Relaxed structures: In2Al5P3As4

A uniaxial stress strained In2Al5P3As4 along [0001]. Positive strain is tensile. Indices refer to the conventional cell of the ordered crystal (R3m). The atoms and the rest of the lattice relaxed, so that the only stress is the imposed one.

In2Al5P3As4 (R3m), relaxed in r2SCAN (our DFT code):
{"group": "R3m", "cell": {"a": 4.04, "c": 69.32}, "sites": [["Al", "3a", 0, 0, 0.1448], ["Al", "3a", 0, 0, 0.2863], ["Al", "3a", 0, 0, 0.5725], ["Al", "3a", 0, 0, 0.8587], ["Al", "3a", 0, 0, 0.9976], ["As", "3a", 0, 0, 0.1803], ["As", "3a", 0, 0, 0.4667], ["As", "3a", 0, 0, 0.6079], ["As", "3a", 0, 0, 0.8941], ["In", "3a", 0, 0, 0.4286], ["In", "3a", 0, 0, 0.7118], ["P", "3a", 0, 0, 0.0316], ["P", "3a", 0, 0, 0.3206], ["P", "3a", 0, 0, 0.7484]]}

In2Al5P3As4 (R3m), relaxed in r2SCAN+D4 (our DFT code):
{"group": "R3m", "cell": {"a": 4.027, "c": 69.1}, "sites": [["Al", "3a", 0, 0, 0.1448], ["Al", "3a", 0, 0, 0.2863], ["Al", "3a", 0, 0, 0.5725], ["Al", "3a", 0, 0, 0.8587], ["Al", "3a", 0, 0, 0.9976], ["As", "3a", 0, 0, 0.1803], ["As", "3a", 0, 0, 0.4667], ["As", "3a", 0, 0, 0.6079], ["As", "3a", 0, 0, 0.8941], ["In", "3a", 0, 0, 0.4286], ["In", "3a", 0, 0, 0.7118], ["P", "3a", 0, 0, 0.0316], ["P", "3a", 0, 0, 0.3206], ["P", "3a", 0, 0, 0.7484]]}

In2Al5P3As4 (R3m), -1.5% uniaxial strain along [0001], relaxed in r2SCAN (our DFT code):
{"group": "R3m", "cell": {"a": 4.053, "c": 68.281}, "sites": [["Al", "3a", 0, 0, 0.0025], ["Al", "3a", 0, 0, 0.1415], ["Al", "3a", 0, 0, 0.4276], ["Al", "3a", 0, 0, 0.7138], ["Al", "3a", 0, 0, 0.8553], ["As", "3a", 0, 0, 0.1057], ["As", "3a", 0, 0, 0.3919], ["As", "3a", 0, 0, 0.5332], ["As", "3a", 0, 0, 0.8195], ["In", "3a", 0, 0, 0.2884], ["In", "3a", 0, 0, 0.5716], ["P", "3a", 0, 0, 0.2514], ["P", "3a", 0, 0, 0.6793], ["P", "3a", 0, 0, 0.9682]]}

In2Al5P3As4 (R3m), -1.5% uniaxial strain along [0001], relaxed in PBEsol (our DFT code):
{"group": "R3m", "cell": {"a": 4.047, "c": 68.1}, "sites": [["Al", "3a", 0, 0, 0.1445], ["Al", "3a", 0, 0, 0.2863], ["Al", "3a", 0, 0, 0.5724], ["Al", "3a", 0, 0, 0.8585], ["Al", "3a", 0, 0, 0.9975], ["As", "3a", 0, 0, 0.1804], ["As", "3a", 0, 0, 0.4666], ["As", "3a", 0, 0, 0.6082], ["As", "3a", 0, 0, 0.8943], ["In", "3a", 0, 0, 0.4283], ["In", "3a", 0, 0, 0.7116], ["P", "3a", 0, 0, 0.0319], ["P", "3a", 0, 0, 0.3209], ["P", "3a", 0, 0, 0.7485]]}

In2Al5P3As4 (R3m), -1.5% uniaxial strain along [0001], relaxed in r2SCAN+D4 (our DFT code):
{"group": "R3m", "cell": {"a": 4.04, "c": 68.064}, "sites": [["Al", "3a", 0, 0, 0.1447], ["Al", "3a", 0, 0, 0.2862], ["Al", "3a", 0, 0, 0.5723], ["Al", "3a", 0, 0, 0.8585], ["Al", "3a", 0, 0, 0.9974], ["As", "3a", 0, 0, 0.1805], ["As", "3a", 0, 0, 0.4668], ["As", "3a", 0, 0, 0.6081], ["As", "3a", 0, 0, 0.8943], ["In", "3a", 0, 0, 0.4285], ["In", "3a", 0, 0, 0.7116], ["P", "3a", 0, 0, 0.0317], ["P", "3a", 0, 0, 0.3207], ["P", "3a", 0, 0, 0.7486]]}

In2Al5P3As4 (R3m), -1.5% uniaxial strain along [0001], relaxed in LDA (CP2K):
{"group": "R3m", "cell": {"a": 4.018, "c": 67.632}, "sites": [["Al", "3a", 0, 0, 0.1446], ["Al", "3a", 0, 0, 0.2863], ["Al", "3a", 0, 0, 0.5724], ["Al", "3a", 0, 0, 0.8585], ["Al", "3a", 0, 0, 0.9975], ["As", "3a", 0, 0, 0.1804], ["As", "3a", 0, 0, 0.4667], ["As", "3a", 0, 0, 0.6081], ["As", "3a", 0, 0, 0.8943], ["In", "3a", 0, 0, 0.4284], ["In", "3a", 0, 0, 0.7116], ["P", "3a", 0, 0, 0.0318], ["P", "3a", 0, 0, 0.3209], ["P", "3a", 0, 0, 0.7486]]}

In2Al5P3As4 (R3m), -3% uniaxial strain along [0001], relaxed in r2SCAN (our DFT code):
{"group": "R3m", "cell": {"a": 4.067, "c": 67.241}, "sites": [["Al", "3a", 0, 0, 0.1445], ["Al", "3a", 0, 0, 0.2861], ["Al", "3a", 0, 0, 0.5722], ["Al", "3a", 0, 0, 0.8584], ["Al", "3a", 0, 0, 0.9973], ["As", "3a", 0, 0, 0.1806], ["As", "3a", 0, 0, 0.4669], ["As", "3a", 0, 0, 0.6082], ["As", "3a", 0, 0, 0.8944], ["In", "3a", 0, 0, 0.4283], ["In", "3a", 0, 0, 0.7114], ["P", "3a", 0, 0, 0.0319], ["P", "3a", 0, 0, 0.3209], ["P", "3a", 0, 0, 0.7487]]}

In2Al5P3As4 (R3m), -3% uniaxial strain along [0001], relaxed in PBEsol (our DFT code):
{"group": "R3m", "cell": {"a": 4.062, "c": 67.063}, "sites": [["Al", "3a", 0, 0, 0.0027], ["Al", "3a", 0, 0, 0.1417], ["Al", "3a", 0, 0, 0.4278], ["Al", "3a", 0, 0, 0.7138], ["Al", "3a", 0, 0, 0.8556], ["As", "3a", 0, 0, 0.1055], ["As", "3a", 0, 0, 0.3916], ["As", "3a", 0, 0, 0.5332], ["As", "3a", 0, 0, 0.8194], ["In", "3a", 0, 0, 0.2886], ["In", "3a", 0, 0, 0.5719], ["P", "3a", 0, 0, 0.2513], ["P", "3a", 0, 0, 0.6789], ["P", "3a", 0, 0, 0.968]]}

In2Al5P3As4 (R3m), -3% uniaxial strain along [0001], relaxed in r2SCAN+D4 (our DFT code):
{"group": "R3m", "cell": {"a": 4.054, "c": 67.027}, "sites": [["Al", "3a", 0, 0, 0.1445], ["Al", "3a", 0, 0, 0.2861], ["Al", "3a", 0, 0, 0.5722], ["Al", "3a", 0, 0, 0.8584], ["Al", "3a", 0, 0, 0.9973], ["As", "3a", 0, 0, 0.1806], ["As", "3a", 0, 0, 0.467], ["As", "3a", 0, 0, 0.6082], ["As", "3a", 0, 0, 0.8944], ["In", "3a", 0, 0, 0.4283], ["In", "3a", 0, 0, 0.7114], ["P", "3a", 0, 0, 0.0319], ["P", "3a", 0, 0, 0.3209], ["P", "3a", 0, 0, 0.7487]]}

In2Al5P3As4 (R3m), -3% uniaxial strain along [0001], relaxed in LDA (CP2K):
{"group": "R3m", "cell": {"a": 4.032, "c": 66.602}, "sites": [["Al", "3a", 0, 0, 0.0026], ["Al", "3a", 0, 0, 0.1417], ["Al", "3a", 0, 0, 0.4278], ["Al", "3a", 0, 0, 0.7139], ["Al", "3a", 0, 0, 0.8556], ["As", "3a", 0, 0, 0.1056], ["As", "3a", 0, 0, 0.3917], ["As", "3a", 0, 0, 0.5331], ["As", "3a", 0, 0, 0.8195], ["In", "3a", 0, 0, 0.2886], ["In", "3a", 0, 0, 0.5718], ["P", "3a", 0, 0, 0.2513], ["P", "3a", 0, 0, 0.679], ["P", "3a", 0, 0, 0.968]]}

In2Al5P3As4 (R3m), -4.5% uniaxial strain along [0001], relaxed in r2SCAN (our DFT code):
{"group": "R3m", "cell": {"a": 4.082, "c": 66.201}, "sites": [["Al", "3a", 0, 0, 0.0028], ["Al", "3a", 0, 0, 0.1418], ["Al", "3a", 0, 0, 0.428], ["Al", "3a", 0, 0, 0.7141], ["Al", "3a", 0, 0, 0.8556], ["As", "3a", 0, 0, 0.1054], ["As", "3a", 0, 0, 0.3916], ["As", "3a", 0, 0, 0.5329], ["As", "3a", 0, 0, 0.8192], ["In", "3a", 0, 0, 0.2888], ["In", "3a", 0, 0, 0.5719], ["P", "3a", 0, 0, 0.2511], ["P", "3a", 0, 0, 0.6789], ["P", "3a", 0, 0, 0.9679]]}

In2Al5P3As4 (R3m), -4.5% uniaxial strain along [0001], relaxed in PBEsol (our DFT code):
{"group": "R3m", "cell": {"a": 4.077, "c": 66.026}, "sites": [["Al", "3a", 0, 0, 0.0029], ["Al", "3a", 0, 0, 0.1419], ["Al", "3a", 0, 0, 0.4279], ["Al", "3a", 0, 0, 0.714], ["Al", "3a", 0, 0, 0.8558], ["As", "3a", 0, 0, 0.1054], ["As", "3a", 0, 0, 0.3915], ["As", "3a", 0, 0, 0.533], ["As", "3a", 0, 0, 0.8193], ["In", "3a", 0, 0, 0.2888], ["In", "3a", 0, 0, 0.5721], ["P", "3a", 0, 0, 0.2511], ["P", "3a", 0, 0, 0.6787], ["P", "3a", 0, 0, 0.9678]]}

In2Al5P3As4 (R3m), -4.5% uniaxial strain along [0001], relaxed in r2SCAN+D4 (our DFT code):
{"group": "R3m", "cell": {"a": 4.069, "c": 65.991}, "sites": [["Al", "3a", 0, 0, 0.0029], ["Al", "3a", 0, 0, 0.1418], ["Al", "3a", 0, 0, 0.428], ["Al", "3a", 0, 0, 0.7141], ["Al", "3a", 0, 0, 0.8556], ["As", "3a", 0, 0, 0.1054], ["As", "3a", 0, 0, 0.3916], ["As", "3a", 0, 0, 0.5328], ["As", "3a", 0, 0, 0.8192], ["In", "3a", 0, 0, 0.2888], ["In", "3a", 0, 0, 0.5719], ["P", "3a", 0, 0, 0.2511], ["P", "3a", 0, 0, 0.6789], ["P", "3a", 0, 0, 0.9679]]}

In2Al5P3As4 (R3m), -4.5% uniaxial strain along [0001], relaxed in LDA (CP2K):
{"group": "R3m", "cell": {"a": 4.047, "c": 65.572}, "sites": [["Al", "3a", 0, 0, 0.1442], ["Al", "3a", 0, 0, 0.286], ["Al", "3a", 0, 0, 0.572], ["Al", "3a", 0, 0, 0.8582], ["Al", "3a", 0, 0, 0.9972], ["As", "3a", 0, 0, 0.1807], ["As", "3a", 0, 0, 0.4671], ["As", "3a", 0, 0, 0.6085], ["As", "3a", 0, 0, 0.8946], ["In", "3a", 0, 0, 0.428], ["In", "3a", 0, 0, 0.7112], ["P", "3a", 0, 0, 0.0321], ["P", "3a", 0, 0, 0.3212], ["P", "3a", 0, 0, 0.7489]]}

In2Al5P3As4 (R3m), -4.5% uniaxial strain along [0001], other dimensions held, relaxed in r2SCAN (our DFT code):
{"group": "R3m", "cell": {"a": 4.04, "c": 66.201}, "sites": [["Al", "3a", 0, 0, 0.0028], ["Al", "3a", 0, 0, 0.1417], ["Al", "3a", 0, 0, 0.4279], ["Al", "3a", 0, 0, 0.714], ["Al", "3a", 0, 0, 0.8555], ["As", "3a", 0, 0, 0.1055], ["As", "3a", 0, 0, 0.3917], ["As", "3a", 0, 0, 0.5329], ["As", "3a", 0, 0, 0.8193], ["In", "3a", 0, 0, 0.2887], ["In", "3a", 0, 0, 0.5718], ["P", "3a", 0, 0, 0.2512], ["P", "3a", 0, 0, 0.679], ["P", "3a", 0, 0, 0.968]]}

In2Al5P3As4 (R3m), -4.5% uniaxial strain along [0001], other dimensions held, relaxed in PBEsol (our DFT code):
{"group": "R3m", "cell": {"a": 4.034, "c": 66.026}, "sites": [["Al", "3a", 0, 0, 0.0029], ["Al", "3a", 0, 0, 0.1418], ["Al", "3a", 0, 0, 0.4279], ["Al", "3a", 0, 0, 0.7139], ["Al", "3a", 0, 0, 0.8557], ["As", "3a", 0, 0, 0.1054], ["As", "3a", 0, 0, 0.3916], ["As", "3a", 0, 0, 0.533], ["As", "3a", 0, 0, 0.8193], ["In", "3a", 0, 0, 0.2887], ["In", "3a", 0, 0, 0.5719], ["P", "3a", 0, 0, 0.2512], ["P", "3a", 0, 0, 0.6788], ["P", "3a", 0, 0, 0.968]]}

In2Al5P3As4 (R3m), -4.5% uniaxial strain along [0001], other dimensions held, relaxed in r2SCAN+D4 (our DFT code):
{"group": "R3m", "cell": {"a": 4.027, "c": 65.991}, "sites": [["Al", "3a", 0, 0, 0.1445], ["Al", "3a", 0, 0, 0.2859], ["Al", "3a", 0, 0, 0.5721], ["Al", "3a", 0, 0, 0.8583], ["Al", "3a", 0, 0, 0.9971], ["As", "3a", 0, 0, 0.1807], ["As", "3a", 0, 0, 0.4671], ["As", "3a", 0, 0, 0.6083], ["As", "3a", 0, 0, 0.8945], ["In", "3a", 0, 0, 0.4283], ["In", "3a", 0, 0, 0.7113], ["P", "3a", 0, 0, 0.0319], ["P", "3a", 0, 0, 0.321], ["P", "3a", 0, 0, 0.7488]]}

In2Al5P3As4 (R3m), -4.5% uniaxial strain along [0001], other dimensions held, relaxed in LDA (CP2K):
{"group": "R3m", "cell": {"a": 4.004, "c": 65.572}, "sites": [["Al", "3a", 0, 0, 0.1444], ["Al", "3a", 0, 0, 0.286], ["Al", "3a", 0, 0, 0.5721], ["Al", "3a", 0, 0, 0.8583], ["Al", "3a", 0, 0, 0.9971], ["As", "3a", 0, 0, 0.1807], ["As", "3a", 0, 0, 0.4671], ["As", "3a", 0, 0, 0.6084], ["As", "3a", 0, 0, 0.8945], ["In", "3a", 0, 0, 0.4282], ["In", "3a", 0, 0, 0.7113], ["P", "3a", 0, 0, 0.032], ["P", "3a", 0, 0, 0.3211], ["P", "3a", 0, 0, 0.7488]]}
